Crystal record: VBO3 (R-3c)

The starting structure is Materials Project mp-18946.

Method
VASP relaxed the atoms and the lattice in PBE+U, with PBE PAW potentials (B, O, V_pv), a 520 eV cutoff, Gaussian smearing of 0.05 eV, U = 3.25 eV on V d and 6×6×6 k-points along the computed cell's own vectors. r2SCAN was run once at that geometry, with no U, from the same starting spins. The spins are collinear and spin–orbit coupling is left out, so no moment has an orbital part. An atom's moment is the part within a sphere round it, so the atoms' moments needn't add up to the cell's. In a test, such moments on V to Ni lay typically 0.2 to 0.4 μB from measured ordered moments. In a test, a search of spin orders like the one below ended with antiparallel spins for three in four known antiferromagnets, and with parallel ones for seven in eight ferromagnets.

Computing times, on virtual CPUs of a shared server
Method | k-points | Work | Runs | Total CPU time
PBE+U (VASP) | 6×6×6 | 1 cell of 10 atoms, relaxed | 5 | 34 min
r2SCAN (VASP) | 6×6×6 | 1 cell of 10 atoms, fixed geometry | 1 | 8.1 min
A total includes any relaxation, mostly from another method's geometry, and further runs for band edges, spin states, other properties or references, whose cells and meshes can differ.

The PBE+U formation energy is against the pure elements, each relaxed by the same method but with no U on V. It includes the fitted corrections of Wang et al. (2021) that the Materials Project uses: −0.687 eV for each O and −1.700 eV for each V. In a test on known compounds, such values lay typically 0.05 eV per atom from measured enthalpies, and over 0.18 in one case of ten. It doesn't show whether the crystal is stable against other compounds.

Structure
The crystal is trigonal (R-3c). Its 10-atom cell in POSCAR format:
VBO3
1.0
2.3436 1.3531 4.9464
-2.3436 1.3531 4.9464
0 -2.7062 4.9464
B O V
2 6 2
Direct
0.25 0.25 0.25
0.75 0.75 0.75
0.954 0.546 0.25
0.25 0.954 0.546
0.454 0.75 0.046
0.046 0.454 0.75
0.75 0.046 0.454
0.546 0.25 0.954
0 0 0
0.5 0.5 0.5

Spin moments in μB, in the same order of atoms:
PBE+U: 0.02 0.02 −0.02 −0.02 −0.02 −0.02 −0.02 −0.02 1.93 1.93
r2SCAN: 0.02 0.02 −0.02 −0.02 −0.02 −0.02 −0.02 −0.02 1.91 1.91

Results
Net spin moment of the 10-atom cell: PBE+U gives 4.00 μB, r2SCAN gives 4.00 μB
Formation energy: PBE+U gives −2.728 eV/atom
Volume: PBE+U gives 9.41 Å³ per atom

In PBE+U the state given has parallel spins, and a gap at the computed k-points. Its spins started with sizes of 3 μB on V. The crystal was first relaxed from a start with parallel spins, and two other patterns of signs were then tried at that geometry. The first state is the one given. The nearest other had antiparallel spins that cancel, and lay 5 meV per atom of V above it. So small a difference leaves the true order open. The relaxation kept the symmetry of the atoms and their starting spins. Any distortions of under 0.02 Å were then averaged out.

Experiment
The measured lattice constant a is 4.573 Å (Schmidt, 1964), while PBE+U gives 4.687 Å. The measured lattice constant c is 14.32 Å (Schmidt, 1964), while PBE+U gives 14.839 Å. The measured saturation moment per atom is 0.362 μB (quoted by Balaev et al., 2003; it includes the orbital moment), while PBE+U gives 0.40 μB.